Relaxed structures: TaNbN2

Shear strain was applied to TaNbN2 between [001] and [010]. The strain is the decrease of the right angle between them, in hundredths of a radian. Indices refer to the conventional cell of the ordered crystal (C2/m). On the cubic axes of the simpler crystal in which Nb and Ta aren't told apart, [001] is of the type <211> and [010] is of the type <110>. Only the atoms relaxed in the strained cells.

TaNbN2 (C2/m), unstable to distortion according to a learned potential, relaxed in r2SCAN (VASP):
{"group": "C2/m", "cell": {"a": 10.356, "b": 3.095, "c": 5.461, "beta": 98.66}, "sites": [["N", "2b", 0, 0.5, 0], ["N", "2c", 0, 0, 0.5], ["N", "4i", 0.2422, 0.5, 0.7137], ["Nb", "4i", 0.1376, 0, 0.8889], ["Ta", "4i", 0.1207, 0.5, 0.3379]]}

TaNbN2 (C2/m), +1.5% shear strain between [001] and [010], relaxed in r2SCAN (VASP):
{"group": "P-1", "cell": {"a": 3.095, "b": 5.401, "c": 5.461, "alpha": 98.05, "beta": 90.86, "gamma": 106.52}, "sites": [["N", "1b", 0, 0, 0.5], ["N", "1d", 0.5, 0, 0], ["N", "2i", 0.258, 0.5155, 0.2862], ["Nb", "2i", 0.139, 0.2752, 0.8889], ["Ta", "2i", 0.3779, 0.7587, 0.6621]]}

TaNbN2 (C2/m), +1.5% shear strain between [001] and [010], relaxed in PBE (Quantum ESPRESSO):
{"group": "P-1", "cell": {"a": 3.104, "b": 5.418, "c": 5.457, "alpha": 98.39, "beta": 90.86, "gamma": 106.51}, "sites": [["N", "1b", 0, 0, 0.5], ["N", "1d", 0.5, 0, 0], ["N", "2i", 0.2576, 0.5135, 0.2822], ["Nb", "2i", 0.1362, 0.2714, 0.8886], ["Ta", "2i", 0.3779, 0.7596, 0.6573]]}

TaNbN2 (C2/m), +3% shear strain between [001] and [010], relaxed in r2SCAN (VASP):
{"group": "P-1", "cell": {"a": 3.096, "b": 5.398, "c": 5.462, "alpha": 97.81, "beta": 91.72, "gamma": 106.4}, "sites": [["N", "1b", 0, 0, 0.5], ["N", "1d", 0.5, 0, 0], ["N", "2i", 0.2583, 0.5155, 0.2861], ["Nb", "2i", 0.1403, 0.2752, 0.8889], ["Ta", "2i", 0.3763, 0.7586, 0.662]]}

TaNbN2 (C2/m), +3% shear strain between [001] and [010], relaxed in PBE (Quantum ESPRESSO):
{"group": "P-1", "cell": {"a": 3.105, "b": 5.415, "c": 5.458, "alpha": 98.15, "beta": 91.72, "gamma": 106.39}, "sites": [["N", "1b", 0, 0, 0.5], ["N", "1d", 0.5, 0, 0], ["N", "2i", 0.2584, 0.5135, 0.2821], ["Nb", "2i", 0.1367, 0.2714, 0.8886], ["Ta", "2i", 0.3759, 0.7594, 0.6572]]}

TaNbN2 (C2/m), +4.5% shear strain between [001] and [010], relaxed in r2SCAN (VASP):
{"group": "P-1", "cell": {"a": 3.096, "b": 5.394, "c": 5.463, "alpha": 97.57, "beta": 92.58, "gamma": 106.28}, "sites": [["N", "1b", 0, 0, 0.5], ["N", "1d", 0.5, 0, 0], ["N", "2i", 0.2586, 0.5154, 0.286], ["Nb", "2i", 0.1415, 0.2751, 0.889], ["Ta", "2i", 0.3747, 0.7584, 0.6618]]}

TaNbN2 (C2/m), +4.5% shear strain between [001] and [010], relaxed in PBE (Quantum ESPRESSO):
{"group": "P-1", "cell": {"a": 3.105, "b": 5.411, "c": 5.458, "alpha": 97.91, "beta": 92.58, "gamma": 106.27}, "sites": [["N", "1b", 0, 0, 0.5], ["N", "1d", 0.5, 0, 0], ["N", "2i", 0.2593, 0.5136, 0.2819], ["Nb", "2i", 0.1372, 0.2712, 0.8886], ["Ta", "2i", 0.3737, 0.7591, 0.6571]]}
